Tetragonal Li6SnWS8 from first principles

Li6SnWS8 was built from Li6GeWS8 (P-42m; itself made from Li3NbS4 by substitution) by replacing Ge by Sn.

Structure relaxed by PBE in our DFT code. Also run on that structure: the hybrid HSE06 (our DFT code). Relaxed separately: the machine-learned potential PET-MAD-S 1.6.

Computing times, on virtual CPUs of a shared Intel Xeon (Granite Rapids) server
Method | k-points | One run
PBE (our DFT code) | 5×5×3 | 1.8 min on 1 CPU
r2SCAN (our DFT code) | 5×5×3 | 77 s on 1 CPU
HSE06 (our DFT code) | 3×3×2 | 5.1 min on 2 CPUs
PET-MAD-S 1.6 | n/a | under 1 s on 1 CPU
One run is the wall time to compute the 16-atom cell from scratch, at fixed geometry with those k-points, plus any analysis of its bands, orbitals and charges, which differs between methods.

The HSE06 k-mesh misses a band edge, which was reached by a step of 0.11 eV along the PBE bands. Spin-orbit coupling is left out of the properties listed below, though the crystal holds W. The formation energy's elemental references include the S8 molecule. A review of the runs doubts the band gap from PBE (our DFT code), RPBE (VASP) and r2SCAN (our DFT code), as the smearing may have much effect on the result.

The crystal is tetragonal (P-42m). Its primitive cell in POSCAR format:
Li6SnWS8
1.0
6.1125 0 0
0 6.1125 0
0 0 12.0534
Li S Sn W
6 8 1 1
Direct
0.5 0 0
0 0.5 0
0 0 0.2673
0.5 0 0.5
0 0.5 0.5
0 0 0.7327
0.7899 0.2101 0.1051
0.2101 0.7899 0.1051
0.2243 0.2243 0.3817
0.7757 0.7757 0.3817
0.7757 0.2243 0.6183
0.2243 0.7757 0.6183
0.2101 0.2101 0.8949
0.7899 0.7899 0.8949
0 0 0.5
0 0 0

At 0 K, PBE finds no imaginary vibration at the zone centre, though PET-MAD-S 1.6 finds it unstable, with imaginary vibration in a supercell of 64 atoms (down to 33i cm⁻¹).

Property | PBE | HSE06 | PET-MAD-S 1.6
Band gap (eV) | 0.11 | 0.69 | n/a
Formation energy (eV/atom) | −0.885 | n/a | −1.020
Volume per atom (Å³) | 28.15 | n/a | 27.32
Bulk modulus (GPa) | 9 | n/a | 10
Shear modulus (GPa) | 4 | n/a | 4
Highest TO phonon at Γ (cm⁻¹) | 472 | n/a | 476

RPBE in the program VASP disagrees on the volume per atom, giving 30.19 Å³.